Mo2BGa (P63/mmc)

Mo2BGa was built from Mo2BGe (P63/mmc) by replacing Ge by Ga.

How was it computed?
The DFT code relaxed the cell in r2SCAN, with the DFT code's soft PAW datasets, plane waves to 500 eV, Gaussian smearing of 0.1 eV. A copy was also relaxed with PBEsol.

Computing times, on virtual CPUs of a shared AMD EPYC server
Method | k-points | One run
r2SCAN | 13×13×3 | 28 s on 1 CPU
PBEsol | 13×13×3 | 16 s on 1 CPU
r2SCAN+SOC | 13×13×3 | 70 s on 1 CPU
HSE06 | 11×11×3 | 31 s on 6 CPUs
One run is the wall time to compute the 8-atom cell from scratch, at fixed geometry with those k-points, plus any analysis of its bands, orbitals and charges, which differs between methods.

The resistivity is only the part that phonons cause in a perfect, ordered crystal, by the Boltzmann equation with harmonic phonons and no thermal expansion. In tests, half of 74 compounds measured 1.1 to 2 times r2SCAN's value, or 1.2 to 2.1 times PBEsol's, in part from their defects. A quarter measured more, carbides often several times as much, and a few about a third less than was computed. The mean over directions is the inverse of the mean conductivity, and is near a polycrystal's value.

Where are the atoms?
The crystal is hexagonal (P63/mmc). Its primitive cell in extended XYZ format, in Å:
8
Lattice="3.1357 0 0 -1.5679 2.7156 0 0 0 12.7033" pbc="T T T"
B 0 0 0
B 0 0 6.352
Ga 0 1.81 3.176
Ga 1.568 0.905 9.527
Mo 0 1.81 7.54
Mo 1.568 0.905 5.163
Mo 1.568 0.905 1.189
Mo 0 1.81 11.515

What is known of its stability?
At 0 K, r2SCAN finds no imaginary vibration in a supercell of 400 atoms.

What does the calculation predict?
Formation energy (eV/atom): r2SCAN gives −0.259, PBEsol gives −0.276
Volume per atom (Å³): r2SCAN gives 13.52, PBEsol gives 13.31
Resistivity from phonons at 300 K (mean over directions), in μΩ cm: r2SCAN gives 20.5, PBEsol gives 20.0
Bulk modulus (GPa): PBEsol gives 208

It has no band gap in r2SCAN, and the states at the Fermi level are mainly Mo d. It has none in HSE06 either.